Trigonal In6Se from first principles

This crystal was modelled from B6O (R-3m) by replacing B by In, then replacing O by Se.

We optimised the atoms and lattice with plane-wave r2SCAN in VASP, keeping the symmetry. We then ran LDA (Quantum ESPRESSO) on the result. For comparison we relaxed it with PBEsol (VASP) and the machine-learned potential MACE-MPA-0.

Computing times, on virtual CPUs of a shared Intel Xeon server
Method | k-points | One run
r2SCAN (VASP) | 5×5×5 | not given
r2SCAN (GPAW) | 5×5×5 | 57 min on 8 CPUs
PBEsol (VASP) | 5×5×5 | not given
LDA (Quantum ESPRESSO) | 5×5×5 | not given
r2SCAN+rVV10 (VASP) | 5×5×5 | not given
MACE-MPA-0 | n/a | under 1 s on 1 CPU
One run is the wall time to compute the 14-atom cell from scratch, at fixed geometry with those k-points, plus any analysis of its bands, orbitals and charges, which differs between methods.

The crystal is trigonal (R-3m). Its primitive cell in extended XYZ format, in Å:
14
Lattice="2.5711 6.9097 -4.4533 -5.1423 6.9097 0 2.5711 6.9097 4.4533" pbc="T T T"
In 2.418 13.306 0
In -1.209 13.306 -2.094
In -1.209 13.306 2.094
In 1.209 7.423 -2.094
In -2.418 7.423 0
In 1.209 7.423 2.094
In 1.735 18.373 0
In -0.868 18.373 -1.503
In -0.868 18.373 1.503
In 0.868 2.355 -1.503
In -1.735 2.355 0
In 0.868 2.355 1.503
Se 0 8.433 0
Se 0 12.296 0

At 0 K, local-orbital PBEsol in the program SIESTA finds a vibration that is very soft or unstable.

Band gap (eV): r2SCAN gives 0.10, PBEsol gives 0.00, LDA gives 0.00
Formation energy (eV/atom): r2SCAN gives −0.078, PBEsol gives 0.061, MACE-MPA-0 gives 0.038
Volume per atom (Å³): r2SCAN gives 33.91, PBEsol gives 33.11, MACE-MPA-0 gives 36.44
Highest TO phonon at Γ (cm⁻¹): MACE-MPA-0 gives 177